Relaxed structures: InGaSe2

Shear strain was applied to InGaSe2 between [11-20] and [0001]. The strain is the decrease of the right angle between them, in hundredths of a radian. Only the atoms relaxed in the strained cells.

InGaSe2 (P3m1), relaxed in rVV10 (our DFT code):
{"group": "P3m1", "cell": {"a": 3.981, "c": 16.364}, "sites": [["Ga", "1a", 0, 0, 0.5853], ["Ga", "1b", "1/3", "2/3", 0.0846], ["In", "1a", 0, 0, 0.4226], ["In", "1b", "1/3", "2/3", 0.9218], ["Se", "1b", "1/3", "2/3", 0.3397], ["Se", "1b", "1/3", "2/3", 0.6539], ["Se", "1c", "2/3", "1/3", 0.1532], ["Se", "1c", "2/3", "1/3", 0.8389]]}

InGaSe2 (P3m1), relaxed in BEEF-vdW (VASP):
{"group": "P3m1", "cell": {"a": 3.982, "c": 17.591}, "sites": [["Ga", "1a", 0, 0, 0.5793], ["Ga", "1b", "1/3", "2/3", 0.0792], ["In", "1a", 0, 0, 0.4272], ["In", "1b", "1/3", "2/3", 0.927], ["Se", "1b", "1/3", "2/3", 0.3505], ["Se", "1b", "1/3", "2/3", 0.6433], ["Se", "1c", "2/3", "1/3", 0.1432], ["Se", "1c", "2/3", "1/3", 0.8503]]}

InGaSe2 (P3m1), relaxed in r2SCAN+rVV10 (our DFT code):
{"group": "P3m1", "cell": {"a": 3.878, "c": 16.508}, "sites": [["Ga", "1a", 0, 0, 0.5832], ["Ga", "1b", "1/3", "2/3", 0.0824], ["In", "1a", 0, 0, 0.4249], ["In", "1b", "1/3", "2/3", 0.9241], ["Se", "1b", "1/3", "2/3", 0.3434], ["Se", "1b", "1/3", "2/3", 0.6502], ["Se", "1c", "2/3", "1/3", 0.1494], ["Se", "1c", "2/3", "1/3", 0.8425]]}

InGaSe2 (P3m1), relaxed in vdW-DF (SIESTA):
{"group": "P3m1", "cell": {"a": 4.068, "c": 17.354}, "sites": [["Ga", "1a", 0, 0, 0.5812], ["Ga", "1b", "1/3", "2/3", 0.0813], ["In", "1a", 0, 0, 0.4249], ["In", "1b", "1/3", "2/3", 0.925], ["Se", "1b", "1/3", "2/3", 0.3472], ["Se", "1b", "1/3", "2/3", 0.6465], ["Se", "1c", "2/3", "1/3", 0.1467], ["Se", "1c", "2/3", "1/3", 0.8471]]}

InGaSe2 (P3m1), +1.5% shear strain between [11-20] and [0001], relaxed in HSE06+D3 (VASP):
8
Lattice="1.9428 0.0153 3.365 1.9428 0.0153 -3.365 0.1198 16.7758 0" pbc="T T T"
Ga 1.931 1.377 -1.119
Se 2.024 5.828 -1.124
Se 1.993 10.877 -1.123
In 2.062 15.531 -1.121
In 0.072 7.14 -0.003
Ga 3.944 9.793 -0.001
Se 1.923 2.477 1.124
Se 2.072 14.203 1.123

InGaSe2 (P3m1), +1.5% shear strain between [11-20] and [0001], relaxed in rVV10 (our DFT code):
8
Lattice="1.9904 0.0149 3.4474 1.9904 0.0149 -3.4474 0.1227 16.3638 0" pbc="T T T"
Ga 1.988 1.399 -1.151
In 2.111 15.099 -1.151
Se 2.064 5.575 -1.147
Se 2.043 10.715 -1.147
In 0.066 6.915 0.002
Ga 4.04 9.608 0.002
Se 1.981 2.522 1.147
Se 2.121 13.742 1.147

InGaSe2 (P3m1), +1.5% shear strain between [11-20] and [0001], relaxed in r2SCAN+D3(BJ) (our DFT code):
8
Lattice="1.94 0.0151 3.3601 1.94 0.0151 -3.3601 0.1196 16.5311 0" pbc="T T T"
Ga 1.935 1.374 -1.122
Se 2.015 5.699 -1.118
Se 1.989 10.755 -1.118
In 2.06 15.294 -1.122
In 0.066 7.026 0.001
Ga 3.936 9.668 0.002
Se 1.927 2.477 1.118
Se 2.07 13.951 1.118

InGaSe2 (P3m1), +1.5% shear strain between [11-20] and [0001], relaxed in r2SCAN+rVV10 (our DFT code):
8
Lattice="1.9392 0.0151 3.3588 1.9392 0.0151 -3.3588 0.1196 16.5086 0" pbc="T T T"
Ga 1.933 1.374 -1.124
Se 2.015 5.684 -1.115
Se 1.991 10.749 -1.115
In 2.057 15.27 -1.124
In 0.067 7.015 0.004
Ga 3.937 9.658 0.005
Se 1.925 2.481 1.115
Se 2.066 13.923 1.115

InGaSe2 (P3m1), +1.5% shear strain between [11-20] and [0001], relaxed in vdW-DF (SIESTA):
8
Lattice="2.0337 0.0158 3.5225 2.0337 0.0158 -3.5225 0.1254 17.3459 0" pbc="T T T"
Ga 2.006 1.427 -1.175
Se 2.136 6.036 -1.173
Se 2.104 11.23 -1.174
In 2.14 16.061 -1.175
In 0.093 7.369 0.001
Ga 0.078 10.08 0.001
Se 1.998 2.563 1.173
Se 2.149 14.712 1.173

InGaSe2 (P3m1), +3% shear strain between [11-20] and [0001], relaxed in HSE06+D3 (VASP):
8
Lattice="1.9428 0.0306 3.365 1.9428 0.0306 -3.365 0.2396 16.7758 0" pbc="T T T"
Ga 1.925 1.392 -1.137
Se 2.101 5.844 -1.106
Se 2.035 10.891 -1.106
In 2.189 15.546 -1.138
In 0.14 7.141 0.015
Ga 3.993 9.823 0.016
Se 1.908 2.492 1.106
Se 2.209 14.218 1.106

InGaSe2 (P3m1), +3% shear strain between [11-20] and [0001], relaxed in rVV10 (our DFT code):
8
Lattice="1.9904 0.0299 3.4474 1.9904 0.0299 -3.4474 0.2455 16.3638 0" pbc="T T T"
Ga 1.984 1.413 -1.168
In 2.231 15.115 -1.167
Se 2.141 5.591 -1.131
Se 2.097 10.729 -1.131
In 0.134 6.915 0.019
Ga 4.1 9.637 0.018
Se 1.968 2.536 1.13
Se 2.25 13.759 1.131

InGaSe2 (P3m1), +3% shear strain between [11-20] and [0001], relaxed in r2SCAN+D3(BJ) (our DFT code):
8
Lattice="1.94 0.0302 3.3601 1.94 0.0302 -3.3601 0.2392 16.5311 0" pbc="T T T"
Ga 1.928 1.389 -1.139
Se 2.092 5.715 -1.101
Se 2.039 10.77 -1.102
In 2.179 15.309 -1.138
In 0.134 7.027 0.019
Ga 3.993 9.698 0.019
Se 1.912 2.491 1.101
Se 2.199 13.967 1.102

InGaSe2 (P3m1), +3% shear strain between [11-20] and [0001], relaxed in r2SCAN+rVV10 (our DFT code):
8
Lattice="1.9392 0.0301 3.3588 1.9392 0.0301 -3.3588 0.2391 16.5086 0" pbc="T T T"
Ga 1.926 1.388 -1.141
Se 2.093 5.701 -1.099
Se 2.042 10.763 -1.097
In 2.174 15.285 -1.141
In 0.136 7.016 0.02
Ga 3.995 9.688 0.023
Se 1.909 2.494 1.098
Se 2.194 13.939 1.098

InGaSe2 (P3m1), +3% shear strain between [11-20] and [0001], relaxed in vdW-DF (SIESTA):
8
Lattice="2.0337 0.0316 3.5225 2.0337 0.0316 -3.5225 0.2508 17.3459 0" pbc="T T T"
Ga 2.018 1.442 -1.178
Se 2.193 6.053 -1.17
Se 2.132 11.248 -1.17
In 2.293 16.076 -1.178
In 0.141 7.371 0.004
Ga 4.181 10.146 0.004
Se 2.002 2.577 1.17
Se 2.313 14.725 1.171

InGaSe2 (P3m1), +4.5% shear strain between [11-20] and [0001], relaxed in HSE06+D3 (VASP):
8
Lattice="1.9428 0.0459 3.365 1.9428 0.0459 -3.365 0.3594 16.7758 0" pbc="T T T"
Ga 1.92 1.409 -1.161
In 2.32 15.564 -1.16
Se 2.176 5.859 -1.083
Se 2.075 10.904 -1.083
In 0.204 7.14 0.038
Ga 4.041 9.852 0.039
Se 1.895 2.507 1.082
Se 2.35 14.236 1.084

InGaSe2 (P3m1), +4.5% shear strain between [11-20] and [0001], relaxed in rVV10 (our DFT code):
8
Lattice="1.9904 0.0448 3.4474 1.9904 0.0448 -3.4474 0.3682 16.3638 0" pbc="T T T"
Ga 1.979 1.427 -1.191
In 2.354 15.13 -1.19
Se 2.219 5.608 -1.107
Se 2.147 10.742 -1.108
In 0.204 6.916 0.043
Ga 4.157 9.667 0.041
Se 1.955 2.549 1.106
Se 2.382 13.775 1.108

InGaSe2 (P3m1), +4.5% shear strain between [11-20] and [0001], relaxed in r2SCAN+D3(BJ) (our DFT code):
8
Lattice="1.94 0.0452 3.3601 1.94 0.0452 -3.3601 0.3589 16.5311 0" pbc="T T T"
Ga 1.921 1.404 -1.164
In 2.302 15.325 -1.163
Se 2.17 5.732 -1.076
Se 2.086 10.783 -1.077
In 0.202 7.027 0.044
Ga 4.048 9.728 0.043
Se 1.896 2.504 1.076
Se 2.331 13.984 1.077

InGaSe2 (P3m1), +4.5% shear strain between [11-20] and [0001], relaxed in BEEF-vdW (VASP):
8
Lattice="1.9909 0.0481 3.4483 1.9909 0.0481 -3.4483 0.3683 17.5892 0" pbc="T T T"
Ga 1.959 1.441 -1.193
In 2.379 16.354 -1.187
Se 2.233 6.214 -1.108
Se 2.128 11.362 -1.11
In 0.212 7.514 0.042
Ga 4.145 10.287 0.039
Se 1.933 2.565 1.106
Se 2.411 15.005 1.112

InGaSe2 (P3m1), +4.5% shear strain between [11-20] and [0001], relaxed in r2SCAN+rVV10 (our DFT code):
8
Lattice="1.9392 0.0452 3.3588 1.9392 0.0452 -3.3588 0.3587 16.5086 0" pbc="T T T"
Ga 1.918 1.403 -1.169
In 2.294 15.301 -1.168
Se 2.172 5.718 -1.069
Se 2.091 10.777 -1.072
Ga 4.052 9.718 0.048
In 0.205 7.017 0.051
Se 1.893 2.507 1.069
Se 2.324 13.955 1.072

InGaSe2 (P3m1), +4.5% shear strain between [11-20] and [0001], relaxed in vdW-DF (SIESTA):
8
Lattice="2.0337 0.0475 3.5225 2.0337 0.0475 -3.5225 0.3762 17.3459 0" pbc="T T T"
Ga 2.012 1.458 -1.228
In 2.422 16.092 -1.229
Se 2.274 6.069 -1.12
Se 2.179 11.263 -1.12
In 0.212 7.37 0.054
Ga 4.236 10.177 0.054
Se 1.986 2.592 1.12
Se 2.452 14.742 1.119
